Monoclinic TaNbW2C4 from first principles

This crystal was derived from TaNbW2N4 (Cm; itself made from NbN by substitution) by replacing N by C.

VASP relaxed the cell in r2SCAN, with PBE PAW potentials (C, Nb_sv, Ta_pv, W_sv), a 520 eV cutoff, Gaussian smearing of 0.1 eV. A copy was also relaxed with the machine-learned potential PET-MAD-S 1.6.

Computing times, on virtual CPUs of a shared server
Method | k-points | One run
r2SCAN (VASP) | 12×8×12 | 3.8 min on 12 CPUs
PET-MAD-S 1.6 | n/a | under 1 s on 1 CPU
One run is the wall time to compute the 8-atom cell from scratch, at fixed geometry with those k-points, plus any analysis of its bands, orbitals and charges, which differs between methods.

The density of states is a broadened average over interpolated bands, and can be 20% or more from the value at the Fermi level itself. The formation energy's elemental references include diamond-cubic C.

The crystal is monoclinic (Cm). Its primitive cell in fractional coordinates:
a, b, c = 2.975, 5.169, 6.446 Å; α, β, γ = 66.37°, 103.34°, 90°
C 0.5001 0.1723 0.0002
C 0.9997 0.6583 0.9994
C 0.2533 0.4135 0.5067
C 0.7469 0.9225 0.4938
Nb 0.6256 0.7073 0.2511
Ta 0.3746 0.9578 0.7492
W 0.1245 0.2106 0.249
W 0.8753 0.4577 0.7506

At 0 K, PET-MAD-S 1.6 finds no imaginary vibration in a supercell of 32 atoms.

Property | Method and value
Formation energy (eV/atom) | r2SCAN gives −0.221, PET-MAD-S 1.6 gives −0.309
Volume per atom (Å³) | r2SCAN gives 10.98, PET-MAD-S 1.6 gives 11.05
Bulk modulus (GPa) | PET-MAD-S 1.6 gives 264
Density of states at E_F (states/eV per atom) | r2SCAN gives 0.60

It has no band gap in r2SCAN.